Relaxed structures: RhAsTe

In RhAsTe, every Te atom was replaced by S or Se. Each began in the structure of RhAsTe, and the atoms and the lattice relaxed within its symmetry.

RhAsTe (P213), relaxed in r2SCAN (VASP):
{"group": "P2_13", "cell": {"a": 6.202}, "sites": [["As", "4a", 0.1278, 0.3722, 0.6278], ["Rh", "4a", 0.2393, 0.7393, 0.7607], ["Te", "4a", 0.1281, 0.8719, 0.3719]]}

RhAsTe (P213), relaxed in LDA (GPAW):
{"group": "P2_13", "cell": {"a": 6.107}, "sites": [["As", "4a", 0.1268, 0.3732, 0.6268], ["Rh", "4a", 0.2397, 0.7397, 0.7603], ["Te", "4a", 0.1267, 0.8733, 0.3733]]}

RhAsTe (P213), relaxed in TM (VASP):
{"group": "P2_13", "cell": {"a": 6.156}, "sites": [["As", "4a", 0.127, 0.373, 0.627], ["Rh", "4a", 0.2389, 0.7389, 0.7611], ["Te", "4a", 0.1271, 0.8729, 0.3729]]}

RhAsS (P213), relaxed in TM (VASP):
{"group": "P2_13", "cell": {"a": 5.784}, "sites": [["As", "4a", 0.1336, 0.3664, 0.6336], ["Rh", "4a", 0.2465, 0.2465, 0.2465], ["S", "4a", 0.1365, 0.8635, 0.3635]]}

RhAsSe (P213), relaxed in LDA (GPAW):
{"group": "P2_13", "cell": {"a": 5.889}, "sites": [["As", "4a", 0.1301, 0.3699, 0.6301], ["Rh", "4a", 0.2462, 0.7462, 0.7538], ["Se", "4a", 0.1315, 0.8685, 0.3685]]}

RhAsSe (P213), relaxed in TM (VASP):
{"group": "P2_13", "cell": {"a": 5.939}, "sites": [["As", "4a", 0.1308, 0.3692, 0.6308], ["Rh", "4a", 0.2456, 0.7456, 0.7544], ["Se", "4a", 0.132, 0.868, 0.368]]}

RhAsSe (P213), held on the lattice of RhAsTe, relaxed in r2SCAN (VASP):
{"group": "P2_13", "cell": {"a": 6.202}, "sites": [["As", "4a", 0.1334, 0.3666, 0.6334], ["Rh", "4a", 0.2426, 0.7426, 0.7574], ["Se", "4a", 0.1343, 0.8657, 0.3657]]}

RhAsSe (P213), held on the lattice of RhAsTe, relaxed in PBEsol (VASP):
{"group": "P2_13", "cell": {"a": 6.151}, "sites": [["As", "4a", 0.1313, 0.3687, 0.6313], ["Rh", "4a", 0.2446, 0.7446, 0.7554], ["Se", "4a", 0.1326, 0.8674, 0.3674]]}

RhAsSe (P213), held on the lattice of RhAsTe, relaxed in LDA (GPAW):
{"group": "P2_13", "cell": {"a": 6.108}, "sites": [["As", "4a", 0.1312, 0.3688, 0.6312], ["Rh", "4a", 0.2446, 0.7446, 0.7554], ["Se", "4a", 0.1325, 0.8675, 0.3675]]}

RhAsSe (P213), held on the lattice of RhAsTe, relaxed in TM (VASP):
{"group": "P2_13", "cell": {"a": 6.155}, "sites": [["As", "4a", 0.1322, 0.3678, 0.6322], ["Rh", "4a", 0.2437, 0.7437, 0.7563], ["Se", "4a", 0.1333, 0.8667, 0.3667]]}
